Computed properties of Ga2GeN (P63/mmc)

Ga2GeN was derived from Sc2GeN (P63/mmc) by replacing Sc by Ga.

How was it computed?
Structure relaxed by r2SCAN in the program VASP. Also run on that structure: RPA@r2SCAN (VASP). Relaxed separately: PBEsol (VASP) and the machine-learned potential MACE-MPA-0.

Computing times, on virtual CPUs of a shared Intel Xeon server
Method | k-points | One run
r2SCAN (VASP) | 13×13×3 | 5.7 min on 1 CPU
PBEsol (VASP) | 13×13×3 | 2.8 min on 1 CPU
OFR2 (VASP) | 13×13×3 | 78 s on 4 CPUs
SCAN (VASP) | 13×13×3 | 18 min on 1 CPU
RPA@r2SCAN (VASP) | n/a | 90 min on 16 CPUs
MACE-MPA-0 | n/a | under 1 s on 1 CPU
One run is the wall time to compute the 8-atom cell from scratch, at fixed geometry with those k-points, plus any analysis of its bands, orbitals and charges, which differs between methods. The RPA's time for a cell covers about twenty starts of its program, on the primitive cell and several k-meshes, which count as one run.

The RPA's numerical error is about 5 meV per atom in a crystal with a clear gap and 15 in one without, or at times three times that, so it doesn't resolve smaller differences. The density of states is a broadened average over interpolated bands, and can be 20% or more from the value at the Fermi level itself.

Where are the atoms?
The crystal is hexagonal, P63/mmc (No. 194), with a = 3.166 Å, c = 12.780 Å. Its sites are N 2a (0, 0, 0); Ga 4f (2/3, 1/3, 0.0941); Ge 2c (1/3, 2/3, 1/4).

What is known of its stability?
At 0 K, MACE-MPA-0 finds it unstable, with imaginary vibration at the zone centre (down to 95i cm⁻¹). In r2SCAN it is unstable against its elements.

What does the calculation predict?
Property | r2SCAN | PBEsol | RPA@r2SCAN | MACE-MPA-0
Formation energy (eV/atom) | 0.218 | 0.114 | 0.242 | 0.139
Volume per atom (Å³) | 13.87 | 13.84 | n/a | 14.81
Bulk modulus (GPa) | n/a | n/a | n/a | 66
Density of states at E_F (states/eV per atom) | 0.32 | 0.35 | n/a | n/a

It has no band gap in r2SCAN.